Computed properties of Mg2Pt4AlGa3 (C2)

Mg2Pt4AlGa3 was built from MgPt2Ga2 (Pmmn) by replacing 25% of the Ga by Al in an ordered pattern, then rearranging the Ga and Al atoms into a pattern of space group C2.

Method
The geometry is from r2SCAN (VASP, 450 eV cutoff) under symmetry constraints. Values from PBEsol (VASP) and the machine-learned potential PET-OMAD-S follow a separate relaxation.

Computing times, on virtual CPUs of a shared Intel Xeon server
Method | k-points | One run
r2SCAN (VASP) | 5×5×5 | not given
r2SCAN (GPAW) | 5×5×5 | 40 min on 8 CPUs
PBEsol (VASP) | 5×5×5 | not given
PET-OMAD-S | n/a | under 1 s on 1 CPU
One run is the wall time to compute the 20-atom cell from scratch, at fixed geometry with those k-points, plus any analysis of its bands, orbitals and charges, which differs between methods.

The density of states is a broadened average over interpolated bands, and can be 20% or more from the value at the Fermi level itself. The k-mesh alone can make changes of about 3% in the density of states, so its trend here is hardly resolved.

Structure
The crystal is monoclinic (C2). Its primitive cell in extended XYZ format, in Å:
20
Lattice="-4.0529 4.2896 0 -4.051 -4.2878 0 4.052 -0.0009 9.5922" pbc="T T T"
Mg 0 0 1.787
Mg -4.052 0.001 1.806
Mg -2.026 -2.144 7.816
Mg -2.026 2.145 7.843
Ga 0 0 4.745
Ga -4.052 0.001 4.767
Ga -2.026 -2.144 4.901
Ga 0 0 7.909
Ga -2.025 -2.144 1.672
Ga -2.026 2.145 1.726
Al -2.026 2.145 4.845
Al -4.052 0.001 7.97
Pt -4.061 -2.162 0.031
Pt -4.043 2.164 0.031
Pt 2.016 0.007 9.563
Pt -2.016 -0.007 9.563
Pt -4.043 -2.146 3.348
Pt -4.06 2.147 3.348
Pt 2.04 -0.031 6.301
Pt -2.04 0.031 6.301

Properties
Formation energy (eV/atom): r2SCAN gives −0.791, PBEsol gives −0.716, PET-OMAD-S gives −0.699
Volume per atom (Å³): r2SCAN gives 16.67, PBEsol gives 16.55, PET-OMAD-S gives 16.56
Bulk modulus (GPa): PET-OMAD-S gives 122
Density of states within 0.4 eV of E_F (states/eV per atom): r2SCAN gives 0.34, PBEsol gives 0.35

It has no band gap in r2SCAN.

Stability
At 0 K, PET-OMAD-S finds no imaginary vibration in a supercell of 80 atoms.